Relaxed structures: Ge4Si

Films of Ge4Si with (100) faces were cut to different thicknesses. Hydrogen caps every broken bond. Indices refer to the conventional cell of the ordered crystal (C2/m). On the cubic axes of the simpler crystal in which Si and Ge aren't told apart, (100) is of the type {211}. The in-plane lattice was held at the bulk's, and all atoms relaxed.

Ge4Si (C2/m), relaxed in LDA (GPAW):
{"group": "C2/m", "cell": {"a": 13.088, "b": 3.95, "c": 9.664, "beta": 119.54}, "sites": [["Ge", "4i", 0.0014, 0, 0.6268], ["Ge", "4i", 0.1021, 0.5, 0.0293], ["Ge", "4i", 0.104, 0.5, 0.778], ["Ge", "4i", 0.1999, 0, 0.4229], ["Si", "4i", 0.1992, 0, 0.1755]]}

The (100) surface of Ge4Si (C2/m), 5.7 Å film, hydrogen-capped, relaxed in LDA (GPAW):
18
Lattice="9.6637 0 0 0 3.9504 0 0 0 20.2986" pbc="T T F"
H 3.12 1.975 6.506
H 6.571 0.749 7.145
H 6.571 3.202 7.145
H 9.551 0 7.551
Si 3.643 1.975 7.919
Ge 6.013 1.975 7.9
Ge 0.424 0 9.017
Ge 2.849 0 8.998
Ge 9.269 1.975 10.139
Ge 6.848 1.975 10.159
Ge 3.604 0 11.301
Ge 6.03 0 11.282
Ge 0.44 1.975 12.398
Si 2.811 1.975 12.38
H 6.566 0 12.747
H 9.546 0.749 13.154
H 9.546 3.202 13.154
H 3.334 1.975 13.793

The (100) surface of Ge4Si (C2/m), 11.4 Å film, hydrogen-capped, relaxed in LDA (GPAW):
28
Lattice="9.6637 0 0 0 3.9504 0 0 0 25.9926" pbc="T T F"
H 3.127 1.975 6.502
H 6.581 0.746 7.159
H 6.581 3.204 7.159
H 9.548 0 7.549
Si 3.646 1.975 7.917
Ge 6.016 1.975 7.909
Ge 0.423 0 9.016
Ge 2.849 0 8.995
Ge 9.27 1.975 10.145
Ge 6.844 1.975 10.178
Ge 3.601 0 11.309
Ge 6.042 0 11.339
Ge 0.43 1.975 12.427
Si 2.816 1.975 12.416
Si 6.864 0 13.577
Ge 9.25 0 13.565
Ge 3.637 1.975 14.653
Ge 6.078 1.975 14.683
Ge 0.409 0 15.848
Ge 2.836 0 15.815
Ge 6.831 1.975 16.997
Ge 9.257 1.975 16.977
Ge 3.664 0 18.084
Si 6.034 0 18.075
H 0.132 1.975 18.444
H 3.099 1.229 18.833
H 3.099 2.721 18.833
H 6.553 0 19.49

The (100) surface of Ge4Si (C2/m), 17.1 Å film, hydrogen-capped, relaxed in LDA (GPAW):
38
Lattice="9.6637 0 0 0 3.9504 0 0 0 31.6867" pbc="T T F"
H 3.146 1.975 6.504
H 6.6 0.746 7.163
H 6.6 3.205 7.163
H 9.565 0 7.552
Si 3.663 1.975 7.92
Ge 6.033 1.975 7.911
Ge 0.438 0 9.019
Ge 2.864 0 8.997
Ge 9.285 1.975 10.148
Ge 6.858 1.975 10.18
Ge 3.613 0 11.312
Ge 6.054 0 11.34
Ge 0.44 1.975 12.433
Si 2.825 1.975 12.418
Si 6.871 0 13.578
Ge 9.257 0 13.571
Ge 3.641 1.975 14.659
Ge 6.081 1.975 14.681
Ge 2.837 0 15.824
Ge 0.406 0 15.863
Ge 6.826 1.975 17.005
Ge 9.266 1.975 17.028
Ge 3.65 0 18.116
Si 6.035 0 18.108
Si 0.418 1.975 19.269
Ge 2.803 1.975 19.254
Ge 6.852 0 20.347
Ge 9.293 0 20.374
Ge 3.622 1.975 21.539
Ge 6.048 1.975 21.507
Ge 0.378 0 22.69
Ge 2.804 0 22.667
Ge 6.873 1.975 23.775
Si 9.244 1.975 23.767
H 3.342 0 24.135
H 6.306 0.746 24.523
H 6.306 3.205 24.523
H 0.097 1.975 25.183
